Crystal record: RbKAu2SeS (Amm2)

This crystal was modelled from RbKAu2S2 (Amm2) by replacing 50% of the S by Se in an ordered pattern.

Our DFT code relaxed the cell in r2SCAN, with our DFT code's soft PAW datasets, plane waves to 500 eV, Gaussian smearing of 0.02 eV. That geometry also served for the hybrid HSE06 (VASP). A copy was also relaxed with PBEsol (our DFT code) and r2SCAN+SOC (our DFT code).

Computing times, on virtual CPUs of a shared AMD EPYC server
Method | k-points | One run
r2SCAN (our DFT code) | 4×6×6 | 64 s on 1 CPU
PBEsol (our DFT code) | 4×6×6 | 35 s on 1 CPU
r2SCAN+SOC (our DFT code) | 4×6×6 | 80 s on 2 CPUs
SCAN+rVV10 (VASP) | 4×6×6 | not given
TPSSh (VASP) | 2×3×3 | not given
HSE06 (VASP) | 2×3×3 | not given
One run is the wall time to compute the 6-atom cell from scratch, at fixed geometry with those k-points, plus any analysis of its bands, orbitals and charges, which differs between methods.

The formation energy's elemental references include the S8 molecule.

Property | r2SCAN | HSE06 | PBEsol | r2SCAN+SOC
Band gap (eV) | 2.25 | 2.84 | 1.75 | 2.13
Formation energy (eV/atom) | −0.867 | n/a | −0.697 | −0.854
Volume per atom (Å³) | 30.36 | n/a | 29.50 | 30.34
Mean static permittivity | 8.6 | n/a | n/a | n/a
Bulk modulus (GPa) | n/a | n/a | 14 | n/a
Harmonic-mean electron mass (m_e) | 0.410 | n/a | 0.379 | 0.456
Harmonic-mean hole mass (m_e) | 0.87 | n/a | 0.79 | 0.87
Long-wavelength refractive index | 2.09 | n/a | 2.20 | n/a
Shear modulus (GPa) | n/a | n/a | 7 | n/a

In r2SCAN the gap is indirect; the valence edge is mainly Se p, S p and Au d.

At 0 K, r2SCAN finds no imaginary vibration at the zone centre, though PBEsol finds a vibration that is very soft or unstable.

The crystal is orthorhombic (Amm2). Its primitive cell in POSCAR format:
RbKAu2SeS
1.0
-6.7197 0 0
0 -3.3064 4.1
0 3.3064 4.1
Se S K Rb Au
1 1 1 1 2
Direct
0 0.5825 0.5825
0.5 0.1718 0.1718
0.5 0.7385 0.7385
0 0.0052 0.0052
0.2569 0.3726 0.3726
0.7431 0.3726 0.3726